Monoclinic PtAs2 from first principles

This crystal was derived from NiAs2 (C2/c; itself made from NiP2 by substitution) by replacing Ni by Pt.

VASP relaxed the cell in LDA, with PBE PAW potentials (As, Pt), a 450 eV cutoff, Gaussian smearing of 0.02 eV. That geometry also served for the hybrid HSE06 (VASP). A copy was also relaxed with the machine-learned potential PET-OMat-S.

Computing times, on virtual CPUs of a shared server
Method | k-points | One run
LDA (VASP) | 7×7×5 | 67 s on 1 CPU
TPSS (VASP) | 7×7×5 | 4.5 min on 4 CPUs
HSE06 (VASP) | 4×4×3 | 5.5 min on 4 CPUs
PET-OMat-S | n/a | under 1 s on 1 CPU
One run is the wall time to compute the 6-atom cell from scratch, at fixed geometry with those k-points, plus any analysis of its bands, orbitals and charges, which differs between methods.

The HSE06 k-mesh misses a band edge, which was reached by a step of 0.19 eV along the LDA bands. Spin-orbit coupling is left out of the properties listed below, though the crystal holds Pt. In LDA, the conduction edge lies off the points of symmetry and was only roughly located, which at times puts the electron mass 10% or more off.

The crystal is monoclinic (C2/c). Its primitive cell in POSCAR format:
PtAs2
1.0
3.5675 -3.0771 -0.0519
3.5675 3.0771 -0.0519
-3.0924 0 5.3022
Pt As
2 4
Direct
0 0.5 0.5
0.5 0 0
0.583 0.8117 0.3329
0.1883 0.417 0.1671
0.8117 0.583 0.8329
0.417 0.1883 0.6671

Property | Method and value
Band gap (eV) | LDA gives 0.34, HSE06 gives 0.96
Formation energy (eV/atom) | LDA gives −0.335, PET-OMat-S gives −0.307
Volume per atom (Å³) | LDA gives 19.24, PET-OMat-S gives 20.64
Bulk modulus (GPa) | LDA gives 111, PET-OMat-S gives 85
Harmonic-mean electron mass (m_e) | LDA gives 0.114
Shear modulus (GPa) | LDA gives 55, PET-OMat-S gives 41
Debye temperature from elasticity (K) | LDA gives 292, PET-OMat-S gives 255

In LDA the gap is indirect; the valence edge is mainly Pt d.

A sample of this composition has been made, with a cell that fits Pa-3 (Wang et al., 2024).

At 0 K, LDA finds no imaginary vibration at the zone centre.